Trigonal YAl2SiGe from first principles

This crystal was modelled from YAl2Ge2 (P-3m1) by making a 2 + 2 superlattice of Ge and Si (0001) planes.

Method
We optimised the atoms and lattice with plane-wave PBEsol in VASP, keeping the symmetry. For comparison we relaxed it with the machine-learned potential PET-OMat-S.

Computing times, on virtual CPUs of a shared server
Method | k-points | One run
PBEsol (VASP) | 10×10×3 | 3.6 min on 2 CPUs
PET-OMat-S | n/a | under 1 s on 1 CPU
One run is the wall time to compute the 10-atom cell from scratch, at fixed geometry with those k-points, plus any analysis of its bands, orbitals and charges, which differs between methods.

The density of states is a broadened average over interpolated bands, and can be 20% or more from the value at the Fermi level itself. The k-mesh alone can make changes of about 3% in the density of states, so its trend here is hardly resolved.

Properties
Method | Formation energy (eV/atom) | Volume per atom (Å³) | Bulk modulus (GPa) | Density of states within 0.4 eV of E_F (states/eV per atom)
PBEsol | −0.433 | 19.96 | n/a | 0.29
PET-OMat-S | −0.400 | 20.59 | 71 | n/a

It has no band gap in PBEsol.

Stability
At 0 K, PET-OMat-S finds no imaginary vibration in a supercell of 40 atoms.

Structure
The crystal is trigonal (P-3m1). Its primitive cell in extended XYZ format, in Å:
10
Lattice="4.2046 0 0 -2.1023 3.6413 0 0 0 13.0387" pbc="T T T"
Al 2.102 1.214 2.359
Al 2.102 1.214 8.781
Al 0 2.428 4.258
Al 0 2.428 10.68
Si 2.102 1.214 4.856
Si 0 2.428 8.182
Ge 2.102 1.214 11.353
Ge 0 2.428 1.686
Y 0 0 0
Y 0 0 6.519